Crystal record: TiV2NbO8 (Cmm2)

The starting structure is that of VO2 (P4_2/mnm), with 1/4 of the V replaced by Nb and 1/4 of the V replaced by Ti in one ordered arrangement.

Structure relaxed by PBEsol in the program Quantum ESPRESSO. Also run on that structure: SCAN (VASP). Relaxed separately: the machine-learned potential PET-OMat-S.

Computing times, on virtual CPUs of a shared server
Method | k-points | One run
PBEsol (Quantum ESPRESSO) | 6×6×5 | 2 min on 6 CPUs
SCAN (VASP) | 6×6×5 | not given
PET-OMat-S | n/a | under 1 s on 1 CPU
One run is the wall time to compute the 12-atom cell from scratch, at fixed geometry with those k-points, plus any analysis of its bands, orbitals and charges, which differs between methods.

The density of states is a broadened average over interpolated bands, and can be 20% or more from the value at the Fermi level itself. PBEsol often misses the gap of magnetic compounds like this one. Bulk TiV2NbO8 was computed with parallel spins. At its relaxed geometry under PBEsol, one antiparallel start ends about 175 meV per magnetic atom higher, and no other order was tried. The k-mesh alone can make changes of about 3% in the density of states, so its trend here is hardly resolved.

The crystal is orthorhombic (Cmm2). Its primitive cell in extended XYZ format, in Å:
12
Lattice="0 3.2772 -3.2518 0 3.2772 3.2518 5.8483 0 0" pbc="T T T"
O 5.846 3.277 -1.263
O 5.846 3.277 1.263
O 1.459 5.212 0
O 1.459 1.342 0
O 2.869 3.277 -1.317
O 2.869 3.277 1.317
O 4.35 5.245 0
O 4.35 1.309 0
Ti 4.396 3.277 0
V 1.572 3.277 0
V 2.947 0 0
Nb 0.053 0 0

At 0 K, PET-OMat-S finds it unstable, with imaginary vibration at the zone centre (down to 85i cm⁻¹).

Property | PBEsol | PET-OMat-S | SCAN
Formation energy (eV/atom) | −2.694 | n/a | n/a
Spin moment per atom (μB) | 0.25 | n/a | 0.25
Volume per atom (Å³) | 10.39 | 11.07 | n/a
Density of states within 0.4 eV of E_F (states/eV per atom) | 0.39 | n/a | 0.26

It has no band gap in PBEsol, and the states at the Fermi level are mainly V d.